Computed properties of MnGe2F6 (P-1)

This crystal was modelled from CrGe2F6 (P-1) by replacing Cr by Mn.

How was it computed?
VASP relaxed the cell in rev-vdW-DF2, with PBE PAW potentials (F, Mn_pv, Ge_d), a 520 eV cutoff, Gaussian smearing of 0.02 eV. That geometry also served for G0W0@HSE06 (VASP) and r2SCAN+rVV10 (VASP).

Computing times, on virtual CPUs of a shared Intel Xeon server
Method | k-points | One run
rev-vdW-DF2 (VASP) | 4×5×5 | not given
r2SCAN+rVV10 (VASP) | 4×5×5 | not given
HSE06 (VASP) | 2×3×3 | not given
G0W0@HSE06 (VASP) | 2×2×2 | not given
evGW0@r2SCAN (VASP) | 2×2×2 | not given
evGW0+BSE (VASP) | 3×5×5 | not given
PBEsol+DMFT (w2dynamics) | 8×8×6 | 12 min on 8 CPUs
One run is the wall time to compute the 9-atom cell from scratch, at fixed geometry with those k-points, plus any analysis of its bands, orbitals and charges, which differs between methods. The time of a method with +BSE in its name includes its semilocal bands and screening, but not the run whose gap it borrows. DMFT's k-points and times are for primitive cells, which can have fewer atoms, and one run covers its bands and all the iterations of its loop.

The relaxed crystal lies within 0.1 Å of the higher symmetry C2/m. In a test of crystals so near a higher symmetry, about one in twenty had stopped over 1 meV per atom short of its minimum. The G0W0@HSE06 k-mesh misses a band edge, which was reached by a step of 0.13 eV along the rev-vdW-DF2 bands. The formation energy's elemental references include antiferromagnetic fcc Mn. The spins were started parallel, and another order may lie lower.

Where are the atoms?
The crystal is triclinic (P-1). Its primitive cell in fractional coordinates:
a, b, c = 6.148, 5.138, 5.109 Å; α, β, γ = 67.05°, 87.07°, 86.73°
F 0.2453 0.7062 0.2344
F 0.7547 0.2938 0.7656
F 0.0563 0.2408 0.2414
F 0.9437 0.7592 0.7586
F 0.2481 0.2274 0.7107
F 0.7519 0.7726 0.2893
Mn 0 0 0
Ge 0.3354 0.3215 0.3227
Ge 0.6646 0.6785 0.6773

Mn has 6 F at 2.11 to 2.12 Å; Ge has 3 F at 1.89 to 1.90 Å.

What does the calculation predict?
Method | Band gap (eV) | Formation energy (eV/atom) | Spin moment per atom (μB) | Volume per atom (Å³)
rev-vdW-DF2 | 2.54 | −2.242 | 0.56 | 16.48
G0W0@HSE06 | 6.57 | n/a | n/a | n/a
r2SCAN+rVV10 | 3.24 | n/a | 0.56 | n/a

In rev-vdW-DF2 the valence edge is mainly Mn d; the conduction edge is mainly Ge p and Mn d. The self-consistent evGW0@r2SCAN in the program VASP gives a band gap of 6.59 eV. Dynamical mean-field theory (PBEsol+DMFT in w2dynamics; U = 6.8 eV and J = 0.76 eV on Mn d; a static U of 12 eV on F p) describes the paramagnet at 600 K. Such results depend on U and J, and a gap is typically 0.6 eV off. The paramagnet is an insulator, whose states are 46% Mn d just below the gap and 0% just above. It has a gap of about 4.6 eV and unscreened d moments of up to 4.9 μB. Excitons were added by the Bethe-Salpeter equation (evGW0+BSE, in VASP), on r2SCAN bands moved rigidly to the gap of evGW0@r2SCAN. In tests, such excitons' binding energies lay 10 to 90% above those of published calculations. The ions are held still. In a polar crystal their screening weakens the real binding, at times severalfold if it is well under 1 eV. In a magnet the binding energy is rough, and excitons that flip a spin are left out. The equation's k-mesh and limited bands can put its refractive index 5% off, or 10% near the absorption edge. Too narrow a borrowed gap puts the excitons too low by as much, and an index too high. In evGW0+BSE, the lowest direct exciton's binding energy is 1.45 eV, the lowest bright exciton's energy is 5.28 eV and the mean refractive index at 589 nm is 1.60. The binding energy counts from the smallest direct gap, and that exciton is dark or weak.